Relaxed structures: WMoO4

One point defect at a time was put into WMoO4: Mo vacancy; W vacancy; Mo-on-W antisite. The perfect cell has 24 atoms. Its lattice was held, and the atoms relaxed.

A neutral W vacancy in WMoO4 (P-6m2), 24-atom cell, spin-polarized, relaxed in PBE+D3(BJ) (VASP):
{"group": "P-6m2", "cell": {"a": 5.646, "c": 9.998}, "sites": [["Mo", "1c", "1/3", "2/3", 0], ["Mo", "3j", 0.3332, 0.1666, 0], ["O", "2g", 0, 0, 0.1223], ["O", "2h", "1/3", "2/3", 0.3822], ["O", "6n", 0.0002, 0.5001, 0.1221], ["O", "6n", 0.3565, 0.1783, 0.3793], ["W", "3k", 0.5104, 0.0207, 0.5]]}

A neutral Mo-on-W antisite in WMoO4 (P-6m2), 24-atom cell, relaxed in PBE+D3(BJ) (VASP):
{"group": "P-6m2", "cell": {"a": 5.646, "c": 9.998}, "sites": [["Mo", "1b", 0, 0, 0.5], ["Mo", "1c", "1/3", "2/3", 0], ["Mo", "3j", 0.3333, 0.1667, 0], ["O", "2g", 0, 0, 0.1224], ["O", "2h", "1/3", "2/3", 0.3763], ["O", "6n", 0, 0.5, 0.1223], ["O", "6n", 0.3357, 0.1679, 0.3762], ["W", "3k", 0.5009, 0.0018, 0.5]]}
